Relaxed structures: BAl3As4

Biaxial strain was applied to BAl3As4 in the (100) plane. Positive strain is tensile. Indices refer to the conventional cell of the ordered crystal (Amm2). On the cubic axes of the simpler crystal in which Al and B aren't told apart, (100) is of the type {110}. The atoms and the rest of the lattice relaxed, so that the only stress is the imposed one.

BAl3As4 (Amm2), -1.5% biaxial strain in the (100) plane, relaxed in PBEsol (VASP):
{"group": "Amm2", "cell": {"a": 3.885, "b": 7.632, "c": 10.846}, "sites": [["Al", "2b", 0.5, 0, 0.9983], ["Al", "4d", 0, 0.2498, 0.7515], ["As", "2a", 0, 0, 0.1229], ["As", "2a", 0, 0, 0.6066], ["As", "4e", 0.5, 0.226, 0.3854], ["B", "2b", 0.5, 0, 0.4986]]}

BAl3As4 (Amm2), +1.5% biaxial strain in the (100) plane, relaxed in PBEsol (VASP):
{"group": "Amm2", "cell": {"a": 3.814, "b": 7.864, "c": 11.176}, "sites": [["Al", "2b", 0.5, 0, 0.9964], ["Al", "4d", 0, 0.2483, 0.2497], ["As", "2a", 0, 0, 0.1248], ["As", "2a", 0, 0, 0.6075], ["As", "4e", 0.5, 0.2262, 0.3869], ["B", "2b", 0.5, 0, 0.4981]]}

BAl3As4 (Amm2), +3% biaxial strain in the (100) plane, relaxed in PBEsol (VASP):
{"group": "Amm2", "cell": {"a": 3.787, "b": 7.98, "c": 11.341}, "sites": [["Al", "2b", 0.5, 0, 0.9961], ["Al", "4d", 0, 0.2474, 0.2491], ["As", "2a", 0, 0, 0.1257], ["As", "2a", 0, 0, 0.6075], ["As", "4e", 0.5, 0.2265, 0.3873], ["B", "2b", 0.5, 0, 0.4979]]}

BAl3As4 (Amm2), +3% biaxial strain in the (100) plane, other dimensions held, relaxed in PBEsol (VASP):
{"group": "Amm2", "cell": {"a": 3.846, "b": 7.98, "c": 11.341}, "sites": [["Al", "2b", 0.5, 0, 0.9971], ["Al", "4d", 0, 0.2473, 0.2496], ["As", "2a", 0, 0, 0.1251], ["As", "2a", 0, 0, 0.6075], ["As", "4e", 0.5, 0.2266, 0.3868], ["B", "2b", 0.5, 0, 0.4974]]}
